Crystal record: Rb2BaZnF6 (P4/mmm)

Rb2BaZnF6 was built from K2CaZnF6 (P4/mmm; itself made from KZnF3 by substitution) by replacing K by Rb, then replacing Ca by Ba.

Method
We optimised the atoms and lattice with plane-wave PBEsol in VASP, keeping the symmetry. We then ran the hybrid HSE06@PBE (GPAW) on the result. For comparison we relaxed it with the machine-learned potential PET-MAD-S 1.6+D3(BJ).

Computing times, on virtual CPUs of a shared server
Method | k-points | One run
PBEsol (VASP) | 6×6×3 | not given
rSCAN (Quantum ESPRESSO) | 6×6×3 | 3.8 min on 6 CPUs
HSE06@PBE (GPAW) | 3×3×2 | not given
PET-MAD-S 1.6+D3(BJ) | n/a | under 1 s on 1 CPU
One run is the wall time to compute the 10-atom cell from scratch, at fixed geometry with those k-points, plus any analysis of its bands, orbitals and charges, which differs between methods.

A machine-learned potential finds that this structure, once disturbed, distorts and gains at least 75 meV per atom.

Properties
Property | Method and value
Band gap (eV) | PBEsol gives 3.87, HSE06@PBE gives 5.94
Formation energy (eV/atom) | PBEsol gives −2.815, PET-MAD-S 1.6+D3(BJ) gives −3.125
Volume per atom (Å³) | PBEsol gives 20.42, PET-MAD-S 1.6+D3(BJ) gives 19.96
Bulk modulus (GPa) | PET-MAD-S 1.6+D3(BJ) gives 43

In PBEsol the gap is direct; the valence edge is mainly F p.

Stability
At 0 K, PBEsol finds it unstable, with imaginary vibration at the zone centre (down to 181i cm⁻¹).

Structure
The crystal is tetragonal (P4/mmm). Its primitive cell in JSON:
{"lattice_angstrom": [[4.7913, 0.0, 0.0], [0.0, 4.7913, 0.0], [0.0, 0.0, 8.8958]], "species": ["F", "F", "F", "F", "F", "F", "Rb", "Rb", "Ba", "Zn"], "fractional": [[0.5, 0.5, 0.7079], [0.0, 0.5, 0.0], [0.5, 0.0, 0.0], [0.5, 0.5, 0.2921], [0.0, 0.5, 0.5], [0.5, 0.0, 0.5], [0.0, 0.0, 0.7033], [0.0, 0.0, 0.2967], [0.5, 0.5, 0.0], [0.5, 0.5, 0.5]]}